Relaxed structures: ZrTiSe4

The amount of Rh in ZrTiSe4 was varied, by putting it in place of one Ti atom in cells of 48 and 24 atoms. In each cell the atoms and the lattice relaxed.

Rh substituting for Ti in ZrTiSe4 (P2/m), 12.5% Rh, relaxed in r2SCAN+D3(BJ):
{"group": "C2/m", "cell": {"a": 17.499, "b": 14.658, "c": 12.135, "beta": 133.8}, "sites": [["Rh", "2d", 0, 0.5, 0.5], ["Se", "4i", 0.1577, 0.5, 0.7916], ["Se", "4i", 0.1599, 0.5, 0.2899], ["Se", "4i", 0.161, 0, 0.7897], ["Se", "4i", 0.163, 0, 0.2917], ["Se", "8j", 0.0735, 0.3752, 0.4472], ["Se", "8j", 0.0773, 0.1246, 0.4517], ["Se", "8j", 0.0776, 0.3744, 0.9534], ["Se", "8j", 0.0784, 0.1243, 0.9541], ["Se", "8j", 0.1603, 0.2497, 0.7904], ["Se", "8j", 0.1613, 0.2484, 0.29], ["Ti", "2a", 0, 0, 0], ["Ti", "2b", 0, 0.5, 0], ["Ti", "2c", 0, 0, 0.5], ["Ti", "4g", 0, 0.2464, 0], ["Ti", "4h", 0, 0.2498, 0.5], ["Zr", "8j", 0.2419, 0.3775, 0.742], ["Zr", "8j", 0.249, 0.3742, 0.2499]]}

Rh substituting for Ti in ZrTiSe4 (P2/m), 12.5% Rh, relaxed in rVV10:
{"group": "C2/m", "cell": {"a": 17.647, "b": 14.828, "c": 12.206, "beta": 133.65}, "sites": [["Rh", "2d", 0, 0.5, 0.5], ["Se", "4i", 0.1588, 0.5, 0.7954], ["Se", "4i", 0.1601, 0.5, 0.2918], ["Se", "4i", 0.1611, 0, 0.7915], ["Se", "4i", 0.1635, 0, 0.2938], ["Se", "8j", 0.0739, 0.3742, 0.4451], ["Se", "8j", 0.0776, 0.1244, 0.4503], ["Se", "8j", 0.0778, 0.3743, 0.9519], ["Se", "8j", 0.0785, 0.1242, 0.9526], ["Se", "8j", 0.1605, 0.2497, 0.7923], ["Se", "8j", 0.1615, 0.2484, 0.2919], ["Ti", "2a", 0, 0, 0], ["Ti", "2b", 0, 0.5, 0], ["Ti", "2c", 0, 0, 0.5], ["Ti", "4g", 0, 0.2454, 0], ["Ti", "4h", 0, 0.2487, 0.5], ["Zr", "8j", 0.2409, 0.3777, 0.7407], ["Zr", "8j", 0.2485, 0.3742, 0.2492]]}

Rh substituting for Ti in ZrTiSe4 (P2/m), 12.5% Rh, relaxed in HSE06+D3(BJ):
{"group": "C2/m", "cell": {"a": 17.023, "b": 14.399, "c": 11.69, "beta": 133.23}, "sites": [["Rh", "2d", 0, 0.5, 0.5], ["Se", "4i", 0.1578, 0.5, 0.7974], ["Se", "4i", 0.1595, 0.5, 0.2953], ["Se", "4i", 0.1608, 0, 0.7952], ["Se", "4i", 0.1627, 0, 0.2971], ["Se", "8j", 0.0736, 0.3749, 0.442], ["Se", "8j", 0.0769, 0.1244, 0.4461], ["Se", "8j", 0.0776, 0.3743, 0.9485], ["Se", "8j", 0.0781, 0.1244, 0.9488], ["Se", "8j", 0.16, 0.2497, 0.7957], ["Se", "8j", 0.1609, 0.2484, 0.2954], ["Ti", "2a", 0, 0, 0], ["Ti", "2b", 0, 0.5, 0], ["Ti", "2c", 0, 0, 0.5], ["Ti", "4g", 0, 0.2467, 0], ["Ti", "4h", 0, 0.2501, 0.5], ["Zr", "8j", 0.2419, 0.3776, 0.7421], ["Zr", "8j", 0.2492, 0.3742, 0.2504]]}

Rh substituting for Ti in ZrTiSe4 (P2/m), 25% Rh, relaxed in r2SCAN+D3(BJ):
{"group": "C2/m", "cell": {"a": 12.184, "b": 14.659, "c": 8.695, "beta": 134.1}, "sites": [["Rh", "2c", 0, 0, 0.5], ["Se", "4i", 0.2082, 0.5, 0.1862], ["Se", "4i", 0.2084, 0, 0.1728], ["Se", "8j", 0.0453, 0.3762, 0.3421], ["Se", "8j", 0.0531, 0.1254, 0.3538], ["Se", "8j", 0.2097, 0.2476, 0.1779], ["Ti", "2d", 0, 0.5, 0.5], ["Ti", "4h", 0, 0.2557, 0.5], ["Zr", "8j", 0.2405, 0.1231, 0.9797]]}

Rh substituting for Ti in ZrTiSe4 (P2/m), 25% Rh, relaxed in rVV10:
{"group": "C2/m", "cell": {"a": 12.255, "b": 14.847, "c": 8.765, "beta": 133.92}, "sites": [["Rh", "2c", 0, 0, 0.5], ["Se", "4i", 0.2048, 0.5, 0.1841], ["Se", "4i", 0.2064, 0, 0.1719], ["Se", "8j", 0.0464, 0.3765, 0.3414], ["Se", "8j", 0.0555, 0.1264, 0.3533], ["Se", "8j", 0.2079, 0.2476, 0.1775], ["Ti", "2d", 0, 0.5, 0.5], ["Ti", "4h", 0, 0.2576, 0.5], ["Zr", "8j", 0.2384, 0.123, 0.9766]]}

Rh substituting for Ti in ZrTiSe4 (P2/m), 25% Rh, relaxed in r2SCAN+D3(BJ)-ATM:
{"group": "C2/m", "cell": {"a": 12.263, "b": 14.684, "c": 8.726, "beta": 134.23}, "sites": [["Rh", "2c", 0, 0, 0.5], ["Se", "4i", 0.2092, 0.5, 0.1867], ["Se", "4i", 0.2094, 0, 0.1728], ["Se", "8j", 0.0446, 0.3763, 0.342], ["Se", "8j", 0.0521, 0.1255, 0.3538], ["Se", "8j", 0.2105, 0.2474, 0.1778], ["Ti", "2d", 0, 0.5, 0.5], ["Ti", "4h", 0, 0.2558, 0.5], ["Zr", "8j", 0.2404, 0.123, 0.9792]]}

Rh substituting for Ti in ZrTiSe4 (P2/m), 25% Rh, relaxed in HSE06+D3(BJ):
{"group": "C2/m", "cell": {"a": 11.703, "b": 14.412, "c": 8.439, "beta": 133.42}, "sites": [["Rh", "2c", 0, 0, 0.5], ["Se", "4i", 0.2021, 0.5, 0.1859], ["Se", "4i", 0.2026, 0, 0.1736], ["Se", "8j", 0.0502, 0.3761, 0.3423], ["Se", "8j", 0.0589, 0.1255, 0.3536], ["Se", "8j", 0.204, 0.2479, 0.1787], ["Ti", "2d", 0, 0.5, 0.5], ["Ti", "4h", 0, 0.2548, 0.5], ["Zr", "8j", 0.2403, 0.123, 0.9795]]}
